Relaxed structures: InN

One point defect at a time was put into InN: N vacancy; In vacancy; C interstitial. The perfect cell has 36 atoms. Its lattice was held, and the atoms relaxed.

A neutral C interstitial in InN (P63mc), 36-atom cell, relaxed in r2SCAN (VASP):
37
Lattice="5.3268 -3.0755 5.7279 0 -6.1509 -5.7279 5.3268 3.0755 -5.7279" pbc="T T T"
N 3.515 -4.166 -9.295
N 7.083 -4.085 -9.267
N 5.769 -0.77 -8.497
N 8.834 -5.151 -6.486
N 1.786 -5.128 -6.465
N 5.31 -5.139 -6.446
N 3.528 -2.064 -6.394
N 7.174 -2.101 -6.299
N 5.319 1.112 -6.299
In 5.346 -1.014 -5.844
In 7.088 -4.156 -5.714
In 3.547 -4.112 -5.741
C 10.348 -4.277 -3.685
N 5.296 -7.194 -3.574
N 3.589 -4.082 -3.587
N 7.028 -4.099 -3.567
N 1.811 -1.002 -3.587
N 5.331 -1.023 -3.628
N 8.882 -1.05 -3.539
In 5.314 -5.137 -2.894
In 7.073 -2.057 -2.89
In 3.569 -2.04 -2.884
In 5.306 1.003 -2.89
In 8.625 -5.272 -2.794
In 2.098 -5.254 -2.678
N 5.33 -5.115 -0.737
N 3.531 -2.062 -0.702
N 7.082 -2.058 -0.718
In 5.304 -7.189 -0.158
In 3.6 -4.096 0.037
In 7.09 -4.098 -0.013
In 1.805 -0.985 0.037
In 5.311 -1.034 -0.028
In 8.823 -1.01 0.014
In 3.512 -2.073 2.829
In 7.086 -2.056 2.834
In 5.377 -4.782 3.05

A neutral C interstitial in InN (P63mc), 36-atom cell, relaxed in PBEsol (VASP):
37
Lattice="5.3082 -3.0647 5.7164 0 -6.1293 -5.7164 5.3082 3.0647 -5.7164" pbc="T T T"
N 3.507 -4.148 -9.278
N 7.054 -4.072 -9.251
N 5.77 -0.755 -8.511
N 1.777 -5.109 -6.45
N 8.795 -5.137 -6.479
N 5.288 -5.122 -6.431
N 3.52 -2.054 -6.383
N 7.141 -2.092 -6.288
N 5.297 1.101 -6.288
In 5.326 -1.011 -5.816
In 3.532 -4.097 -5.727
In 7.059 -4.143 -5.702
C 10.315 -4.26 -3.688
N 5.277 -7.169 -3.567
N 3.581 -4.065 -3.58
N 7.008 -4.083 -3.562
N 1.809 -0.996 -3.58
N 5.312 -1.019 -3.616
N 8.847 -1.049 -3.535
In 5.3 -5.12 -2.886
In 7.048 -2.05 -2.877
In 3.556 -2.033 -2.871
In 5.288 1 -2.877
In 8.599 -5.251 -2.786
In 2.103 -5.243 -2.669
N 5.311 -5.101 -0.734
N 3.516 -2.056 -0.698
N 7.055 -2.054 -0.715
In 5.276 -7.17 -0.167
In 3.586 -4.083 0.037
In 7.065 -4.086 -0.01
In 1.796 -0.982 0.037
In 5.29 -1.032 -0.024
In 8.788 -1.009 0.014
In 3.497 -2.067 2.818
In 7.063 -2.044 2.83
In 5.357 -4.751 3.048
